Relaxed structures: MgGeO3

In MgGeO3, a fraction x of the Ge atoms was replaced by Sn. Every composition used one cell of 10 atoms with 2 of these sites, and the atoms and the lattice relaxed.

MgGeO3 (Cmcm), relaxed in r2SCAN-L (VASP):
{"group": "Cmcm", "cell": {"a": 2.82, "b": 9.354, "c": 6.946}, "sites": [["Ge", "4a", 0, 0, 0], ["Mg", "4c", 0, 0.2597, 0.75], ["O", "4c", 0, 0.0846, 0.25], ["O", "8f", 0, 0.368, 0.0604]]}

Mg2SnGeO6 (C2/m), unstable to distortion according to a learned potential, relaxed in r2SCAN+D3(BJ) (our DFT code):
{"group": "C2/m", "cell": {"a": 9.517, "b": 2.897, "c": 7.178, "beta": 93.91}, "sites": [["Ge", "2c", 0, 0, 0.5], ["Mg", "4i", 0.24, 0.5, 0.728], ["O", "4i", 0.089, 0, 0.7419], ["O", "4i", 0.1281, 0.5, 0.4501], ["O", "4i", 0.1412, 0.5, 0.0834], ["Sn", "2a", 0, 0, 0]]}

Mg2SnGeO6 (C2/m), unstable to distortion according to a learned potential, relaxed in r2SCAN-L (VASP):
{"group": "C2/m", "cell": {"a": 9.574, "b": 2.915, "c": 7.222, "beta": 94.13}, "sites": [["Ge", "2c", 0, 0, 0.5], ["Mg", "4i", 0.2393, 0.5, 0.7279], ["O", "4i", 0.0903, 0, 0.7427], ["O", "4i", 0.1289, 0.5, 0.4514], ["O", "4i", 0.1416, 0.5, 0.0853], ["Sn", "2a", 0, 0, 0]]}

MgSnO3 (Cmcm), unstable to distortion according to a learned potential, relaxed in r2SCAN+D3(BJ) (our DFT code):
{"group": "Cmcm", "cell": {"a": 2.987, "b": 9.734, "c": 7.356}, "sites": [["Mg", "4c", 0, 0.2587, 0.75], ["O", "4c", 0, 0.0978, 0.25], ["O", "8f", 0, 0.3633, 0.069], ["Sn", "4a", 0, 0, 0]]}

MgSnO3 (Cmcm), unstable to distortion according to a learned potential, relaxed in r2SCAN-L (VASP):
{"group": "Cmcm", "cell": {"a": 3.001, "b": 9.795, "c": 7.393}, "sites": [["Mg", "4c", 0, 0.259, 0.75], ["O", "4c", 0, 0.0992, 0.25], ["O", "8f", 0, 0.3627, 0.0694], ["Sn", "4a", 0, 0, 0]]}
